CdZrIrNi (F-43m)

This crystal was built from MgZrIrCo (F-43m) by replacing Co by Ni, then replacing Mg by Cd.

The geometry is from r2SCAN (our DFT code, 500 eV cutoff) under symmetry constraints. Single-point runs followed with BLYP+SOC (VASP). Values from the hybrid HSE06 (our DFT code) and the machine-learned potential SevenNet-l3i5 follow a separate relaxation.

Computing times, on virtual CPUs of a shared AMD EPYC server
Method | k-points | One run
r2SCAN (our DFT code) | 10×10×10 | 29 s on 1 CPU
r2SCAN (VASP) | 10×10×10 | not given
BLYP+SOC (VASP) | 10×10×10 | not given
r2SCAN-L (VASP) | 10×10×10 | not given
rSCAN (GPAW) | 10×10×10 | not given
HSE06 (our DFT code) | 8×8×8 | 54 s on 4 CPUs
SevenNet-l3i5 | n/a | under 1 s on 1 CPU
One run is the wall time to compute the 4-atom cell from scratch, at fixed geometry with those k-points, plus any analysis of its bands, orbitals and charges, which differs between methods.

The properties listed below are for a state with no moment on Ni. The Fermi velocity is from interpolated bands, which at times puts it 10 to 20% too low. HSE06 tends to make a metal's bands too wide and its moments too large, so a GGA is often nearer to measurement. The density of states is a broadened average over interpolated bands, and can be 20% or more from the value at the Fermi level itself.

The crystal is cubic (F-43m). Its primitive cell in fractional coordinates:
a, b, c = 4.519, 4.519, 4.519 Å; α, β, γ = 60°, 60°, 60°
Cd 0 0 0
Ni 0.75 0.75 0.75
Zr 0.5 0.5 0.5
Ir 0.25 0.25 0.25

At 0 K, r2SCAN finds no imaginary vibration at the zone centre, though PBEsol in our DFT code finds almost no stiffness against one strain.

Formation energy (eV/atom): r2SCAN gives −0.401, HSE06 gives −0.433, SevenNet-l3i5 gives −0.383
Volume per atom (Å³): r2SCAN gives 16.31, HSE06 gives 16.27, SevenNet-l3i5 gives 16.86
Bulk modulus (GPa): SevenNet-l3i5 gives 160
Density of states at E_F (states/eV per atom): r2SCAN gives 0.61, HSE06 gives 0.51, BLYP+SOC gives 0.67
Highest phonon at Γ (cm⁻¹): r2SCAN gives 193, HSE06 gives 192, SevenNet-l3i5 gives 138
Mean Fermi velocity (10⁵ m/s): r2SCAN gives 4.6, HSE06 gives 5.5

It has no band gap in r2SCAN. It has none in HSE06 either.